Tetragonal Y5Ru4Ga from first principles

The starting structure is a calculated one from the Alexandria database (agm003639269).

Method
The geometry is from r2SCAN (our DFT code, 500 eV cutoff) under symmetry constraints. Single-point runs followed with the hybrid HSE06 (our DFT code). Values from PBEsol (our DFT code) and the machine-learned potential PET-OMAD-S follow a separate relaxation.

Computing times, on virtual CPUs of a shared AMD EPYC server
Method | k-points | One run
r2SCAN (our DFT code) | 9×9×2 | 43 s on 1 CPU
r2SCAN (VASP) | 9×9×2 | not given
PBEsol (our DFT code) | 9×9×2 | 32 s on 1 CPU
r2SCAN+SOC (our DFT code) | 9×9×2 | 53 s on 2 CPUs
HSE06 (our DFT code) | 9×9×2 | 76 s on 6 CPUs
PET-OMAD-S | n/a | under 1 s on 1 CPU
One run is the wall time to compute the 10-atom cell from scratch, at fixed geometry with those k-points, plus any analysis of its bands, orbitals and charges, which differs between methods.

HSE06 tends to make a metal's bands too wide and its moments too large, so a GGA is often nearer to measurement. The density of states is a broadened average over interpolated bands, and can be 20% or more from the value at the Fermi level itself.

Structure
The crystal is tetragonal (P4/mmm). Its primitive cell in extended XYZ format, in Å:
10
Lattice="3.4287 0 0 0 3.4287 0 0 0 17.1956" pbc="T T T"
Ga 1.714 1.714 8.598
Y 0 0 0
Y 0 0 3.361
Y 0 0 13.835
Y 0 0 6.695
Y 0 0 10.501
Ru 1.714 1.714 1.709
Ru 1.714 1.714 15.487
Ru 1.714 1.714 5.106
Ru 1.714 1.714 12.09

Properties
Property | r2SCAN | HSE06 | PBEsol | PET-OMAD-S
Formation energy (eV/atom) | −0.410 | n/a | −0.334 | −0.340
Volume per atom (Å³) | 20.22 | n/a | 19.55 | 19.58
Bulk modulus (GPa) | n/a | n/a | 109 | 98
Density of states at E_F (states/eV per atom) | 0.62 | 0.50 | 0.70 | n/a
Shear modulus (GPa) | n/a | n/a | 48 | 41
Debye temperature from elasticity (K) | n/a | n/a | 307 | 282
Highest phonon at Γ (cm⁻¹) | n/a | n/a | 222 | 219

It has no band gap in r2SCAN, and the states at the Fermi level are mainly Y d and Ru d. It has none in HSE06 either. With 12×12×3 k-points in place of 9×9×2, r2SCAN gives a density of states at E_F of 0.54 states/eV per atom.

Stability
At 0 K, PBEsol finds no imaginary vibration at the zone centre.